Relaxed structures: CoPt

In CoPt, a fraction x of the Pt atoms was replaced by Pd. Every composition used one cell of 8 atoms with 4 of these sites, and the atoms and the lattice relaxed.

CoPt (P21/m), spin-polarized, relaxed in PBEsol (VASP):
{"group": "P2_1/m", "cell": {"a": 2.657, "b": 4.016, "c": 5.031, "beta": 105.3}, "sites": [["Co", "2e", 0.0653, 0.75, 0.1297], ["Pt", "2e", 0.3302, 0.75, 0.6612]]}

CoPd (P21/m), spin-polarized, relaxed in PBEsol (VASP):
{"group": "P2_1/m", "cell": {"a": 2.628, "b": 3.998, "c": 5.013, "beta": 105.09}, "sites": [["Co", "2e", 0.0623, 0.25, 0.1241], ["Pd", "2e", 0.3282, 0.25, 0.6558]]}
